Relaxed structures: TiN

One point defect at a time was put into strained TiN: N vacancy; Ti vacancy. The perfect cell has 54 atoms. Its lattice was held, and the atoms relaxed.

TiN (I4/mmm), under +0.75% of biaxial strain in the (001) plane, relaxed in PBEsol:
{"group": "I4/mmm", "cell": {"a": 2.997, "c": 4.189}, "sites": [["N", "2b", 0, 0, 0.5], ["Ti", "2a", 0, 0, 0]]}

A neutral N vacancy in TiN (I4/mmm), under +0.75% of biaxial strain in the (001) plane, 54-atom cell, relaxed in PBEsol:
{"group": "I4/mmm", "cell": {"a": 8.99, "c": 12.567}, "sites": [["N", "4e", 0, 0, 0.1664], ["N", "8h", 0.166, 0.166, 0], ["N", "8j", 0, 0.3318, 0.5], ["N", "16m", 0.1657, 0.1657, 0.3344], ["N", "16n", 0, 0.3337, 0.1668], ["Ti", "2a", 0, 0, 0], ["Ti", "4e", 0, 0, 0.3268], ["Ti", "8h", 0.1743, 0.1743, 0.5], ["Ti", "8i", 0, 0.3358, 0], ["Ti", "16m", 0.1679, 0.1679, 0.1681], ["Ti", "16n", 0, 0.332, 0.3338]]}

A neutral Ti vacancy in TiN (I4/mmm), under +0.75% of biaxial strain in the (001) plane, 54-atom cell, relaxed in PBEsol:
{"group": "I4/mmm", "cell": {"a": 8.99, "c": 12.567}, "sites": [["N", "2b", 0, 0, 0.5], ["N", "4e", 0, 0, 0.1702], ["N", "8h", 0.1716, 0.1716, 0], ["N", "8j", 0, 0.3346, 0.5], ["N", "16m", 0.1673, 0.1673, 0.3326], ["N", "16n", 0, 0.3336, 0.1668], ["Ti", "4e", 0, 0, 0.3375], ["Ti", "8h", 0.1621, 0.1621, 0.5], ["Ti", "8i", 0, 0.325, 0], ["Ti", "16m", 0.1623, 0.1623, 0.1629], ["Ti", "16n", 0, 0.3319, 0.3338]]}
